Relaxed structures: C12H10Cl2ZnN2O4

In C12H10Cl2ZnN2O4, every Cl atom was replaced by Br or I. Each began in the structure of C12H10Cl2ZnN2O4, and the atoms and the lattice relaxed within its symmetry.

C12H10Br2ZnN2O4 (P-1), relaxed in rVV10 (our DFT code):
{"group": "P-1", "cell": {"a": 3.722, "b": 6.769, "c": 14.047, "alpha": 101.1, "beta": 94.77, "gamma": 94.17}, "sites": [["Br", "2i", 0.0082, 0.7749, 0.5605], ["C", "2i", 0.1885, 0.8693, 0.1001], ["C", "2i", 0.3169, 0.7676, 0.1792], ["C", "2i", 0.3427, 0.8781, 0.2749], ["C", "2i", 0.4061, 0.5664, 0.163], ["C", "2i", 0.4853, 0.3969, 0.6628], ["C", "2i", 0.494, 0.516, 0.7562], ["H", "2i", 0.1062, 0.8471, 0.9611], ["H", "2i", 0.2802, 0.035, 0.2897], ["H", "2i", 0.3936, 0.4774, 0.0893], ["H", "2i", 0.4116, 0.4574, 0.5981], ["H", "2i", 0.4244, 0.6714, 0.7643], ["N", "2i", 0.4393, 0.7982, 0.3525], ["O", "2i", 0.0615, 0.0364, 0.1179], ["O", "2i", 0.2149, 0.7681, 0.01], ["Zn", "1f", 0.5, 0, 0.5]]}

C12H10Br2ZnN2O4 (P-1), relaxed in r2SCAN+D3(BJ) (our DFT code):
{"group": "P-1", "cell": {"a": 3.683, "b": 6.814, "c": 13.966, "alpha": 100.7, "beta": 95.55, "gamma": 92.93}, "sites": [["Br", "2i", 0.02, 0.7799, 0.5597], ["C", "2i", 0.1895, 0.8734, 0.1012], ["C", "2i", 0.3158, 0.7731, 0.1818], ["C", "2i", 0.3437, 0.8837, 0.2768], ["C", "2i", 0.3995, 0.573, 0.1674], ["C", "2i", 0.4949, 0.4915, 0.2492], ["C", "2i", 0.4954, 0.3891, 0.6583], ["H", "2i", 0.1058, 0.849, 0.9627], ["H", "2i", 0.2866, 0.0398, 0.2901], ["H", "2i", 0.3854, 0.4843, 0.0942], ["H", "2i", 0.427, 0.449, 0.5929], ["H", "2i", 0.4398, 0.663, 0.7573], ["N", "2i", 0.4363, 0.8048, 0.3552], ["O", "2i", 0.0643, 0.0395, 0.1171], ["O", "2i", 0.2156, 0.772, 0.0126], ["Zn", "1f", 0.5, 0, 0.5]]}

C12H10I2ZnN2O4 (P-1), relaxed in r2SCAN+D3(BJ) (our DFT code):
{"group": "P-1", "cell": {"a": 3.961, "b": 7.382, "c": 13.126, "alpha": 103.03, "beta": 91.57, "gamma": 91.89}, "sites": [["C", "2i", 0.222, 0.1283, 0.9108], ["C", "2i", 0.3494, 0.2257, 0.8324], ["C", "2i", 0.3549, 0.4189, 0.846], ["C", "2i", 0.4426, 0.1176, 0.737], ["C", "2i", 0.4529, 0.4945, 0.7635], ["C", "2i", 0.4769, 0.6245, 0.331], ["H", "2i", 0.0084, 0.8423, 0.9612], ["H", "2i", 0.2807, 0.5062, 0.919], ["H", "2i", 0.4151, 0.5707, 0.3987], ["H", "2i", 0.4473, 0.9681, 0.7251], ["H", "2i", 0.4644, 0.6433, 0.7702], ["I", "2i", 0.0324, 0.2212, 0.4331], ["N", "2i", 0.4835, 0.8099, 0.3442], ["O", "2i", 0.103, 0.237, 0.9944], ["O", "2i", 0.2189, 0.9572, 0.896], ["Zn", "1f", 0.5, 0, 0.5]]}

C12H10Br2ZnN2O4 (P-1), held on the lattice of C12H10Cl2ZnN2O4, relaxed in HSE06+D3 (VASP):
{"group": "P-1", "cell": {"a": 3.608, "b": 6.596, "c": 14.013, "alpha": 100.23, "beta": 95.85, "gamma": 92.15}, "sites": [["Br", "2i", 0.0126, 0.7768, 0.5604], ["C", "2i", 0.1882, 0.8695, 0.1004], ["C", "2i", 0.3182, 0.766, 0.181], ["C", "2i", 0.3355, 0.8779, 0.2751], ["C", "2i", 0.4177, 0.5619, 0.167], ["C", "2i", 0.4788, 0.4006, 0.6599], ["C", "2i", 0.4799, 0.5222, 0.7515], ["H", "2i", 0.1117, 0.8472, 0.9616], ["H", "2i", 0.2628, 0.0372, 0.2877], ["H", "2i", 0.3996, 0.6797, 0.7575], ["H", "2i", 0.402, 0.4621, 0.5946], ["H", "2i", 0.4118, 0.4726, 0.0942], ["N", "2i", 0.436, 0.7968, 0.3532], ["O", "2i", 0.052, 0.0399, 0.1162], ["O", "2i", 0.223, 0.7684, 0.0131], ["Zn", "1f", 0.5, 0, 0.5]]}

C12H10Br2ZnN2O4 (P-1), held on the lattice of C12H10Cl2ZnN2O4, relaxed in rVV10 (our DFT code):
{"group": "P-1", "cell": {"a": 3.601, "b": 6.517, "c": 14.088, "alpha": 100.34, "beta": 95.13, "gamma": 93.65}, "sites": [["Br", "2i", 0.0015, 0.2296, 0.4381], ["C", "2i", 0.1905, 0.8665, 0.1003], ["C", "2i", 0.3225, 0.7616, 0.1799], ["C", "2i", 0.3388, 0.875, 0.2744], ["C", "2i", 0.4249, 0.5548, 0.165], ["C", "2i", 0.4716, 0.5303, 0.7538], ["C", "2i", 0.4739, 0.408, 0.6615], ["H", "2i", 0.1136, 0.846, 0.9615], ["H", "2i", 0.2661, 0.0364, 0.2878], ["H", "2i", 0.3887, 0.6896, 0.7604], ["H", "2i", 0.3976, 0.4701, 0.5965], ["H", "2i", 0.4201, 0.4645, 0.0919], ["N", "2i", 0.4383, 0.7925, 0.3525], ["O", "2i", 0.0507, 0.0383, 0.1171], ["O", "2i", 0.2272, 0.7643, 0.0116], ["Zn", "1f", 0.5, 0, 0.5]]}

C12H10Br2ZnN2O4 (P-1), held on the lattice of C12H10Cl2ZnN2O4, relaxed in r2SCAN+D3(BJ) (our DFT code):
{"group": "P-1", "cell": {"a": 3.553, "b": 6.555, "c": 14.017, "alpha": 100.08, "beta": 95.85, "gamma": 92.91}, "sites": [["Br", "2i", 0.0106, 0.7742, 0.5608], ["C", "2i", 0.1921, 0.8703, 0.1011], ["C", "2i", 0.3214, 0.7667, 0.1819], ["C", "2i", 0.3372, 0.8796, 0.2759], ["C", "2i", 0.4205, 0.5613, 0.1684], ["C", "2i", 0.4819, 0.5233, 0.7496], ["C", "2i", 0.4855, 0.4013, 0.6581], ["H", "2i", 0.1155, 0.8481, 0.9628], ["H", "2i", 0.268, 0.0401, 0.2882], ["H", "2i", 0.4027, 0.6816, 0.7551], ["H", "2i", 0.4155, 0.4632, 0.5926], ["H", "2i", 0.4163, 0.4715, 0.0958], ["N", "2i", 0.4325, 0.798, 0.3546], ["O", "2i", 0.0529, 0.0405, 0.1162], ["O", "2i", 0.2304, 0.7685, 0.0138], ["Zn", "1f", 0.5, 0, 0.5]]}
